Orthorhombic SnTiN2Cl2 from first principles

This crystal was derived from HfTiN2Cl2 (Pmm2; itself made from TiNCl by substitution) by replacing Hf by Sn.

Method
PBE+D3(BJ): plane-wave DFT (VASP), gave the structure
PBE0: hybrid DFT (PySCF), at the PBE+D3(BJ) geometry
SevenNet-0+D3(BJ): machine-learned potential, relaxed for itself

Computing times, on virtual CPUs of a shared server
Method | k-points | One run
PBE+D3(BJ) (VASP) | 8×7×3 | not given
PBE0 (PySCF) | 4×4×2 | 3 h on 1 CPU
SevenNet-0+D3(BJ) | n/a | under 1 s on 1 CPU
One run is the wall time to compute the 6-atom cell from scratch, at fixed geometry with those k-points, plus any analysis of its bands, orbitals and charges, which differs between methods.

Properties
Property | Method and value
Band gap (eV) | PBE+D3(BJ) gives 1.38, PBE0 gives 3.06
Formation energy (eV/atom) | PBE+D3(BJ) gives −0.864, SevenNet-0+D3(BJ) gives −0.995
Volume per atom (Å³) | PBE+D3(BJ) gives 18.04, SevenNet-0+D3(BJ) gives 18.02
Long-wavelength refractive index | PBE+D3(BJ) gives 2.66
Highest TO phonon at Γ (cm⁻¹) | PBE+D3(BJ) gives 785, SevenNet-0+D3(BJ) gives 705

In PBE+D3(BJ) the gap is nearly direct; the valence edge is mainly N p; the conduction edge is mainly Ti d.

Stability
At 0 K, PBE+D3(BJ) finds it unstable, with imaginary vibration at the zone centre (down to 151i cm⁻¹).

Structure
The crystal is orthorhombic, Pmm2 (No. 25), with a = 3.415 Å, b = 3.977 Å, c = 7.970 Å. Its sites are N 1a (0, 0, 0.935), 1d (1/2, 1/2, 0.046); Cl 1d (1/2, 1/2, 0.666), 1a (0, 0, 0.352); Ti 1b (0, 1/2, 0.890); Sn 1c (1/2, 0, 0.112). Ti has 2 Cl at 2.47 and 4 N at 2.02 to 2.11 Å; Sn has 2 Cl at 2.57 and 4 N at 2.06 to 2.21 Å.